Computed properties of RuCoPtAl (F-43m)

The starting structure is that of RuCoAl2 (Fm-3m), with 1/2 of the Al replaced by Pt in one ordered arrangement.

How was it computed?
Structure relaxed by PBEsol in the program VASP. Also run on that structure: the hybrid HSE06 (VASP) and r2SCAN+SOC (VASP).

Computing times, on virtual CPUs of a shared Intel Xeon server
Method | k-points | One run
PBEsol (VASP) | 11×11×11 | not given
r2SCAN (GPAW) | 11×11×11 | 2.4 min on 8 CPUs
r2SCAN+SOC (VASP) | 11×11×11 | not given
HSE06 (VASP) | 10×10×10 | not given
RPA@PBEsol (VASP) | n/a | not given
One run is the wall time to compute the 4-atom cell from scratch, at fixed geometry with those k-points, plus any analysis of its bands, orbitals and charges, which differs between methods. HSE06 (VASP) takes its exact exchange from every second k-point along each axis. The RPA's time for a cell covers about twenty starts of its program, on the primitive cell and several k-meshes, which count as one run.

A machine-learned potential finds that this structure, once disturbed, distorts and gains at least 137 meV per atom. HSE06 tends to make a metal's bands too wide and its moments too large, so a GGA is often nearer to measurement. The density of states is a broadened average over interpolated bands, and can be 20% or more from the value at the Fermi level itself. Bulk RuCoPtAl was computed with parallel spins. At its relaxed geometry under PBEsol, one antiparallel start ends about 30 meV per magnetic atom higher, and no other order was tried.

Where are the atoms?
The crystal is cubic (F-43m). Its primitive cell in POSCAR format:
RuCoPtAl
1.0
0 2.9853 2.9853
2.9853 0 2.9853
2.9853 2.9853 0
Al Co Ru Pt
1 1 1 1
Direct
0.25 0.25 0.25
0 0 0
0.5 0.5 0.5
0.75 0.75 0.75

What does the calculation predict?
Property | PBEsol | HSE06 | r2SCAN+SOC
Formation energy (eV/atom) | −0.134 | n/a | n/a
Spin moment per atom (μB) | 0.41 | 0.73 | 0.66
Volume per atom (Å³) | 13.30 | n/a | n/a
Density of states at E_F (states/eV per atom) | 0.98 | 0.38 | 0.70

It has no band gap in PBEsol, and the states at the Fermi level are mainly Ru d, Co d and Pt d. It has none in HSE06 either.

What is known of its stability?
At 0 K, SOGGA in the program VASP finds no imaginary vibration at the zone centre, though the machine-learned potential PET-OMat-S finds it unstable against strain. The RPA's numerical error is about 5 meV per atom in a crystal with a clear gap and 15 in one without (40 in a magnetic metal), or at times three times that, so it doesn't resolve smaller differences. Its formation energies count from magnetic elements whose own energies can be 0.1 to 0.2 eV per atom off. In RPA@PBEsol (VASP), at the PBEsol geometry and so with some strain energy, this crystal's formation energy from the elements is −0.127 eV/atom.